Cubic LaAu7O12 from first principles

This crystal was built from LaCu7O12 (Im-3) by replacing Cu by Au.

r2SCAN: meta-GGA DFT (VASP), gave the structure
HSE06: hybrid DFT (VASP), at the r2SCAN geometry
MACE-MPA-0: machine-learned potential, relaxed for itself

Computing times, on virtual CPUs of a shared Intel Xeon server
Method | k-points | One run
r2SCAN (VASP) | 6×6×6 | 3.3 min on 16 CPUs
mBEEF (VASP) | 6×6×6 | 4.5 min on 8 CPUs
revTPSS (VASP) | 6×6×6 | 8 min on 8 CPUs
HSE06 (VASP) | 6×6×6 | 1.8 h on 16 CPUs
MACE-MPA-0 | n/a | under 1 s on 1 CPU
One run is the wall time to compute the 20-atom cell from scratch, at fixed geometry with those k-points, plus any analysis of its bands, orbitals and charges, which differs between methods. HSE06 (VASP) takes its exact exchange from every second k-point along each axis.

A machine-learned potential finds that this structure, once disturbed, distorts and gains at least 78 meV per atom. HSE06 tends to make a metal's bands too wide and its moments too large, so a GGA is often nearer to measurement. The density of states is a broadened average over interpolated bands, and can be 20% or more from the value at the Fermi level itself.

{"space_group": "Im-3 (No. 204)", "abc_angstrom": [7.97, 7.97, 7.97], "angles": [90, 90, 90], "sites": [["O", "24g", 0, 0.3039, 0.1637], ["Au", "6b", 0, 0, 0.5], ["Au", "8c", 0.25, 0.25, 0.25], ["La", "2a", 0, 0, 0]]}

Property | r2SCAN | HSE06 | MACE-MPA-0
Formation energy (eV/atom) | −0.546 | n/a | −0.566
Volume per atom (Å³) | 12.66 | n/a | 13.02
Density of states within 0.4 eV of E_F (states/eV per atom) | 0.28 | 0.19 | n/a

It has no band gap in r2SCAN, and the states at the Fermi level are mainly Au d and O p. It has none in HSE06 either.

At 0 K, MACE-MPA-0 finds it unstable, with imaginary vibration at the zone centre (down to 134i cm⁻¹).